Relaxed structures from a DFT study of InGaZnO4 (R3m) with Zr on 25% of the In sites (3.1×10²¹ cm⁻³); crystal with Ga and Zn in separate layers, periodic array of neutral dopants, at the undoped r2SCAN lattice

They can include metastable forms, forms that only their symmetry keeps from distorting, and reference structures, such as a clean host or a free molecule. Many lattices were held, and may come from another functional.

A doped cell (Ga4In3Zn4ZrO16), relaxed in r2SCAN on the undoped crystal's lattice:
{"group": "R3m", "cell": {"a": 6.621, "c": 25.765}, "sites": [["Ga", "3a", 0, 0, 0.5685], ["Ga", "9b", 0.1684, 0.3368, 0.9041], ["In", "9b", 0.1671, 0.3342, 0.1164], ["O", "3a", 0, 0, 0.0778], ["O", "3a", 0, 0, 0.4912], ["O", "3a", 0, 0, 0.6448], ["O", "3a", 0, 0, 0.8956], ["O", "9b", 0.0006, 0.5003, 0.9025], ["O", "9b", 0.0017, 0.5008, 0.6468], ["O", "9b", 0.1678, 0.3357, 0.8264], ["O", "9b", 0.1777, 0.3554, 0.4121], ["Zn", "3a", 0, 0, 0.0021], ["Zn", "9b", 0.1693, 0.3385, 0.335], ["Zr", "3a", 0, 0, 0.7947]]}
